Relaxed structures: Ta2Cl

In Ta2Cl, every Cl atom was replaced by F, Br or I. Each began in the structure of Ta2Cl, and the atoms and the lattice relaxed within its symmetry.

Ta2Cl (C2/m), unstable to distortion according to a learned potential, relaxed in PBEsol (our DFT code):
{"group": "C2/m", "cell": {"a": 4.899, "b": 3.299, "c": 6.421, "beta": 94.08}, "sites": [["Cl", "2a", 0, 0, 0], ["Ta", "4i", 0.2414, 0.5, 0.3355]]}

Ta2Cl (C2/m), unstable to distortion according to a learned potential, relaxed in PW91 (SIESTA):
{"group": "C2/m", "cell": {"a": 4.997, "b": 3.365, "c": 6.52, "beta": 93.8}, "sites": [["Cl", "2a", 0, 0, 0], ["Ta", "4i", 0.2426, 0.5, 0.3398]]}

Ta2F (C2/m), relaxed in r2SCAN (our DFT code):
{"group": "C2/m", "cell": {"a": 4.312, "b": 3.371, "c": 6.926, "beta": 108.11}, "sites": [["F", "2a", 0, 0, 0], ["Ta", "4i", 0.1574, 0, 0.3147]]}

Ta2F (started in C2/m), relaxed in PBEsol (our DFT code) (doubtful: it relaxed to a cell whose proportions differ from the given one's by over 8%):
{"group": "Fmmm", "cell": {"a": 3.339, "b": 4.304, "c": 13.09}, "sites": [["F", "4a", 0, 0, 0], ["Ta", "8i", 0, 0, 0.1577]]}

Ta2F (C2/m), relaxed in PW91 (SIESTA):
{"group": "C2/m", "cell": {"a": 4.356, "b": 3.385, "c": 6.962, "beta": 108.22}, "sites": [["F", "2a", 0, 0, 0], ["Ta", "4i", 0.1579, 0, 0.3158]]}

Ta2Br (C2/m), unstable to distortion according to a learned potential, relaxed in PBEsol (our DFT code):
{"group": "C2/m", "cell": {"a": 5.094, "b": 3.335, "c": 6.586, "beta": 95.25}, "sites": [["Br", "2a", 0, 0, 0], ["Ta", "4i", 0.2364, 0.5, 0.3422]]}

Ta2Br (C2/m), unstable to distortion according to a learned potential, relaxed in PW91 (SIESTA):
{"group": "C2/m", "cell": {"a": 5.187, "b": 3.412, "c": 6.691, "beta": 95.2}, "sites": [["Br", "2a", 0, 0, 0], ["Ta", "4i", 0.2373, 0.5, 0.3467]]}

Ta2I (C2/m), unstable to distortion according to a learned potential, relaxed in PBEsol (our DFT code):
{"group": "C2/m", "cell": {"a": 5.395, "b": 3.406, "c": 6.709, "beta": 96.46}, "sites": [["I", "2a", 0, 0, 0], ["Ta", "4i", 0.234, 0.5, 0.3471]]}

Ta2I (C2/m), unstable to distortion according to a learned potential, relaxed in PW91 (SIESTA):
{"group": "C2/m", "cell": {"a": 5.492, "b": 3.512, "c": 6.844, "beta": 96.5}, "sites": [["I", "2a", 0, 0, 0], ["Ta", "4i", 0.235, 0.5, 0.3537]]}

Ta2Br (C2/m), held on the lattice of Ta2Cl, relaxed in r2SCAN (our DFT code):
{"group": "C2/m", "cell": {"a": 4.98, "b": 3.365, "c": 6.435, "beta": 94.14}, "sites": [["Br", "2a", 0, 0, 0], ["Ta", "4i", 0.2373, 0.5, 0.3417]]}

Ta2Br (C2/m), held on the lattice of Ta2Cl, relaxed in PBEsol (our DFT code):
{"group": "C2/m", "cell": {"a": 4.899, "b": 3.299, "c": 6.421, "beta": 94.08}, "sites": [["Br", "2a", 0, 0, 0], ["Ta", "4i", 0.2347, 0.5, 0.3384]]}

Ta2Br (C2/m), held on the lattice of Ta2Cl, relaxed in PW91 (SIESTA):
{"group": "C2/m", "cell": {"a": 4.997, "b": 3.365, "c": 6.519, "beta": 93.79}, "sites": [["Br", "2a", 0, 0, 0], ["Ta", "4i", 0.2358, 0.5, 0.3423]]}
